Relaxed structures: Al3BAs4

In Al3BAs4, one Al atom in 12 (site 3 of 3) was replaced by Zn or Ga. All runs used one cell of 32 atoms, in which the atoms and the lattice relaxed.

Zn substituting for Al (site 3 of 3) in Al3BAs4 (R3m), 1 in 12, relaxed in r2SCAN (VASP):
{"group": "R3m", "cell": {"a": 7.697, "c": 38.526}, "sites": [["Al", "3a", 0, 0, 0.5002], ["Al", "3a", 0, 0, 0.7463], ["Al", "9b", 0.0012, 0.5006, 0.5004], ["Al", "9b", 0.1667, 0.3334, 0.0798], ["Al", "9b", 0.1679, 0.3359, 0.5873], ["As", "3a", 0, 0, 0.0558], ["As", "3a", 0, 0, 0.3179], ["As", "3a", 0, 0, 0.5637], ["As", "3a", 0, 0, 0.8093], ["As", "9b", 0.0003, 0.5001, 0.8098], ["As", "9b", 0.1667, 0.3334, 0.3892], ["As", "9b", 0.167, 0.334, 0.6514], ["As", "9b", 0.1681, 0.3362, 0.8966], ["B", "3a", 0, 0, 0.0017], ["B", "9b", 0.0035, 0.5018, 0.002], ["Zn", "3a", 0, 0, 0.2557]]}

Zn substituting for Al (site 3 of 3) in Al3BAs4 (R3m), 1 in 12, relaxed in LDA (GPAW):
{"group": "R3m", "cell": {"a": 7.606, "c": 38.309}, "sites": [["Al", "3a", 0, 0, 0.5004], ["Al", "3a", 0, 0, 0.7463], ["Al", "9b", 0.001, 0.5005, 0.5007], ["Al", "9b", 0.1667, 0.3334, 0.0797], ["Al", "9b", 0.1684, 0.3367, 0.5876], ["As", "3a", 0, 0, 0.0552], ["As", "3a", 0, 0, 0.318], ["As", "3a", 0, 0, 0.5637], ["As", "3a", 0, 0, 0.8093], ["As", "9b", 0.0005, 0.5003, 0.8095], ["As", "9b", 0.1668, 0.3336, 0.3886], ["As", "9b", 0.1669, 0.3338, 0.6516], ["As", "9b", 0.1699, 0.3398, 0.8969], ["B", "3a", 0, 0, 0.0015], ["B", "9b", 0.0029, 0.5015, 0.0017], ["Zn", "3a", 0, 0, 0.2564]]}

Ga substituting for Al (site 3 of 3) in Al3BAs4 (R3m), 1 in 12, relaxed in r2SCAN (VASP):
{"group": "R3m", "cell": {"a": 7.736, "c": 38.278}, "sites": [["Al", "3a", 0, 0, 0.2538], ["Al", "3a", 0, 0, 0.5], ["Al", "9b", 0.0003, 0.5002, 0.4999], ["Al", "9b", 0.1667, 0.3334, 0.5872], ["Al", "9b", 0.1668, 0.3336, 0.0795], ["As", "3a", 0, 0, 0.1899], ["As", "3a", 0, 0, 0.4362], ["As", "3a", 0, 0, 0.6818], ["As", "3a", 0, 0, 0.9439], ["As", "9b", 0.1667, 0.3334, 0.5234], ["As", "9b", 0.1667, 0.3334, 0.2772], ["As", "9b", 0.1667, 0.3334, 0.0153], ["As", "9b", 0.1668, 0.3336, 0.7695], ["B", "3a", 0, 0, 0.9982], ["B", "9b", 0.0004, 0.5002, 0.9982], ["Ga", "3a", 0, 0, 0.7458]]}

Ga substituting for Al (site 3 of 3) in Al3BAs4 (R3m), 1 in 12, relaxed in LDA (GPAW):
{"group": "R3m", "cell": {"a": 7.657, "c": 38.065}, "sites": [["Al", "3a", 0, 0, 0.5001], ["Al", "3a", 0, 0, 0.7461], ["Al", "9b", 0.0001, 0.5, 0.7461], ["Al", "9b", 0.0003, 0.5002, 0.2542], ["Al", "9b", 0.1668, 0.3336, 0.8335], ["As", "3a", 0, 0, 0.0557], ["As", "3a", 0, 0, 0.3185], ["As", "3a", 0, 0, 0.5638], ["As", "3a", 0, 0, 0.8099], ["As", "9b", 0, 0.5, 0.8098], ["As", "9b", 0.0001, 0.5, 0.3184], ["As", "9b", 0.0001, 0.5001, 0.0557], ["As", "9b", 0.0007, 0.5004, 0.5639], ["B", "3a", 0, 0, 0.0016], ["B", "9b", 0.1668, 0.3336, 0.3349], ["Ga", "3a", 0, 0, 0.2545]]}
